Relaxed structures: Ti2AlN

In Ti2AlN, one Ti atom in 16 was replaced by Sn or W. All runs used one cell of 32 atoms, in which the atoms and the lattice relaxed.

Sn substituting for Ti in Ti2AlN (P63/mmc), 1 in 16, relaxed in PBEsol:
{"group": "P3m1", "cell": {"a": 5.933, "c": 13.791}, "sites": [["Al", "1a", 0, 0, 0.748], ["Al", "1c", "2/3", "1/3", 0.2497], ["Al", "3d", 0.0017, 0.5008, 0.7475], ["Al", "3d", 0.1795, 0.359, 0.2612], ["N", "1b", "1/3", "2/3", 0.5024], ["N", "1b", "1/3", "2/3", 0.9955], ["N", "3d", 0.3321, 0.166, 0.502], ["N", "3d", 0.3405, 0.1702, 0.9885], ["Sn", "1a", 0, 0, 0.1196], ["Ti", "1a", 0, 0, 0.4154], ["Ti", "1c", "2/3", "1/3", 0.5857], ["Ti", "1c", "2/3", "1/3", 0.908], ["Ti", "3d", 0.1664, 0.3328, 0.5852], ["Ti", "3d", 0.1666, 0.3333, 0.9111], ["Ti", "3d", 0.5008, 0.0016, 0.419], ["Ti", "3d", 0.5016, 0.0031, 0.0774]]}

W substituting for Ti in Ti2AlN (P63/mmc), 1 in 16, relaxed in PBEsol:
{"group": "P3m1", "cell": {"a": 5.912, "c": 13.555}, "sites": [["Al", "1a", 0, 0, 0.7502], ["Al", "1c", "2/3", "1/3", 0.251], ["Al", "3d", 0.0003, 0.5002, 0.7501], ["Al", "3d", 0.1665, 0.333, 0.2493], ["N", "1b", "1/3", "2/3", 0.0001], ["N", "1b", "1/3", "2/3", 0.4999], ["N", "3d", 0.3339, 0.1669, 0.5001], ["N", "3d", 0.3362, 0.1681, 0.9988], ["Ti", "1a", 0, 0, 0.4157], ["Ti", "1c", "2/3", "1/3", 0.5851], ["Ti", "1c", "2/3", "1/3", 0.9145], ["Ti", "3d", 0.0007, 0.5003, 0.0859], ["Ti", "3d", 0.1666, 0.3332, 0.9147], ["Ti", "3d", 0.1668, 0.3335, 0.585], ["Ti", "3d", 0.5001, 0.0002, 0.4143], ["W", "1a", 0, 0, 0.0893]]}
